Relaxed structures: Mg2AlNbO6

One point defect at a time was put into Mg2AlNbO6: O vacancy (site 2 of 2); Nb-on-Mg antisite (site 1 of 2); Al vacancy. The perfect cell has 40 atoms. Its lattice was held, and the atoms relaxed.

Mg2AlNbO6 (R3), relaxed in LDA (VASP):
{"group": "R3", "cell": {"a": 5.008, "c": 13.679}, "sites": [["Al", "3a", 0, 0, 0.8523], ["Mg", "3a", 0, 0, 0.3535], ["Mg", "3a", 0, 0, 0.6411], ["Nb", "3a", 0, 0, 0.1468], ["O", "9b", 0.0087, 0.707, 0.7551], ["O", "9b", 0.0415, 0.3469, 0.9137]]}

A neutral O vacancy (site 2 of 2) in Mg2AlNbO6 (R3), 40-atom cell, relaxed in LDA (VASP):
39
Lattice="0 -5.7826 -4.5598 -5.0079 2.8913 -4.5598 5.0079 2.8913 -4.5598" pbc="T T T"
Nb -0.014 0.01 -11.652
O -0.651 -1.389 -10.281
O 1.539 0.11 -10.294
O -0.884 1.263 -10.297
Mg -2.512 -1.439 -9.47
Mg 2.552 -1.449 -9.498
Mg 0.002 2.884 -9.462
Mg 0.016 -0.024 -8.807
O -1.724 -2.685 -7.947
O 3.272 -2.711 -7.928
O -4 -1.476 -7.888
O 3.144 -0.155 -7.933
O -1.803 -0.127 -7.912
O 0.782 1.621 -7.905
O -1.485 2.861 -7.909
O 0.708 4.208 -7.901
Nb -0.02 -2.922 -7.142
Nb 2.511 1.448 -7.105
Nb -2.501 1.453 -7.111
Al 2.466 -1.468 -6.564
Al -2.51 -1.44 -6.582
Al 0.005 2.897 -6.582
O -0.874 -1.636 -5.762
O -0.603 -4.282 -5.702
O 1.531 -2.779 -5.733
O -3.164 0.062 -5.734
O 1.842 0.067 -5.741
O -0.968 1.568 -5.745
O 4.04 1.56 -5.745
O -3.371 2.711 -5.741
O 1.636 2.725 -5.734
Mg -0.004 -0.011 -4.928
Mg 0.004 -2.888 -4.293
Mg -2.511 1.45 -4.284
Mg 2.511 1.449 -4.283
O 0.723 1.314 -3.372
O 0.771 -1.268 -3.349
O -1.482 -0.022 -3.339
Al 0.01 -0.007 -2.02

A neutral Al vacancy in Mg2AlNbO6 (R3), 40-atom cell, spin-polarized, relaxed in LDA (VASP):
{"group": "R3", "cell": {"a": 10.016, "c": 13.679}, "sites": [["Al", "9b", 0.1653, 0.3355, 0.1834], ["Mg", "3a", 0, 0, 0.3605], ["Mg", "3a", 0, 0, 0.6501], ["Mg", "9b", 0.1687, 0.8305, 0.6889], ["Mg", "9b", 0.1699, 0.3432, 0.9781], ["Nb", "3a", 0, 0, 0.1493], ["Nb", "9b", 0.1741, 0.3512, 0.4791], ["O", "9b", 0.0036, 0.8213, 0.5786], ["O", "9b", 0.0074, 0.35, 0.2446], ["O", "9b", 0.02, 0.8582, 0.2482], ["O", "9b", 0.0214, 0.681, 0.0886], ["O", "9b", 0.0225, 0.1817, 0.0872], ["O", "9b", 0.151, 0.6869, 0.5845], ["O", "9b", 0.1593, 0.0036, 0.7422], ["O", "9b", 0.1627, 0.4821, 0.0926]]}
